Relaxed structures: CuSn2SeS3

One point defect at a time was put into CuSn2SeS3: Cu vacancy; C interstitial. The perfect cell has 28 atoms. Its lattice was held, and the atoms relaxed.

CuSn2SeS3 (R-3m), relaxed in PBEsol:
{"group": "R-3m", "cell": {"a": 7.534, "c": 18.48}, "sites": [["Cu", "6c", 0, 0, 0.3916], ["S", "18h", 0.0017, 0.5009, 0.7524], ["Se", "6c", 0, 0, 0.2566], ["Sn", "3a", 0, 0, 0], ["Sn", "9d", 0, 0.5, 0.5]]}

A neutral Cu vacancy in CuSn2SeS3 (R-3m), 28-atom cell, relaxed in PBEsol:
27
Lattice="3.767 6.5246 0 3.767 -6.5246 0 -3.767 2.1749 -12.32" pbc="T T T"
Cu 0 0 -11.204
Se 0 4.35 -10.882
S 0 -2.181 -10.71
S -1.889 1.091 -10.71
S 1.889 1.091 -10.71
Sn 1.869 -3.271 -9.221
Sn 3.767 0.017 -9.221
Sn 1.898 3.254 -9.221
S 1.923 -1.11 -7.705
S 0 2.221 -7.705
S 1.844 5.414 -7.705
Se 3.767 2.175 -7.589
Cu 0 0 -7.2
Sn 3.767 -2.175 -6.065
Se 0 0 -4.72
S 1.931 -3.235 -4.597
S 3.767 -0.055 -4.597
S 1.836 3.29 -4.597
Sn 3.767 -4.313 -3.12
Sn 1.915 -1.106 -3.12
Sn 5.619 -1.106 -3.12
S 1.876 1.083 -1.648
S 5.658 1.083 -1.648
S 3.767 4.359 -1.648
Se 3.767 -2.175 -1.417
Cu 3.767 2.175 -1.125
Sn 0 0 -0.026

A neutral C interstitial in CuSn2SeS3 (R-3m), 28-atom cell, relaxed in PBEsol:
29
Lattice="3.767 6.5246 0 3.767 -6.5246 0 -3.767 2.1749 -12.32" pbc="T T T"
Se 0 4.35 -10.925
S 0 -2.11 -10.63
S -1.828 1.055 -10.63
S 1.828 1.055 -10.63
Cu 0 0 -9.706
Sn -1.911 3.246 -9.295
Sn 1.911 3.246 -9.295
Sn 0 6.557 -9.295
S 1.909 -1.102 -7.801
S 0 2.204 -7.801
S 1.858 5.423 -7.801
Se 3.767 2.175 -7.637
Cu 0 0 -7.159
Sn 0 4.35 -6.24
Cu 3.767 2.175 -5.257
S 1.89 -3.259 -4.775
S 3.767 -0.007 -4.775
S 1.877 3.266 -4.775
Se 0 0 -4.727
Sn 3.767 -4.25 -3.19
Sn 1.97 -1.137 -3.19
Sn 5.564 -1.137 -3.19
C 3.767 -2.175 -2.275
S 1.87 1.079 -1.686
S 5.664 1.079 -1.686
S 3.767 4.366 -1.686
Cu 3.767 2.175 -1.103
Se 3.767 -2.175 -0.469
Sn 0 0 -0.108

A neutral C interstitial in CuSn2SeS3 (R-3m), 28-atom cell, relaxed in r2SCAN:
29
Lattice="3.7946 6.5725 0 3.7946 -6.5725 0 -3.7946 2.1908 -12.4171" pbc="T T T"
Se 0 4.382 -10.961
S 0 -2.153 -10.62
S -1.865 1.077 -10.62
S 1.865 1.077 -10.62
Cu 0 0 -9.905
Sn 1.874 -3.3 -9.332
Sn 3.795 0.027 -9.332
Sn 1.921 3.273 -9.332
S 1.967 -1.135 -7.819
S 0 2.271 -7.819
S 1.828 5.437 -7.819
Se 3.795 2.191 -7.704
Cu 0 0 -7.246
Sn 0 4.382 -6.25
Cu 3.795 2.191 -5.316
S 1.919 -3.274 -4.828
Se 0 0 -4.757
S 3.795 -0.025 -4.828
S 1.876 3.299 -4.828
Sn 3.795 -4.282 -3.223
Sn 1.984 -1.145 -3.223
Sn 5.606 -1.145 -3.223
C 3.795 -2.191 -2.327
S 1.885 1.088 -1.76
S 5.704 1.088 -1.76
S 3.795 4.396 -1.76
Cu 3.795 2.191 -1.164
Se 3.795 -2.191 -0.52
Sn 0 0 -0.163
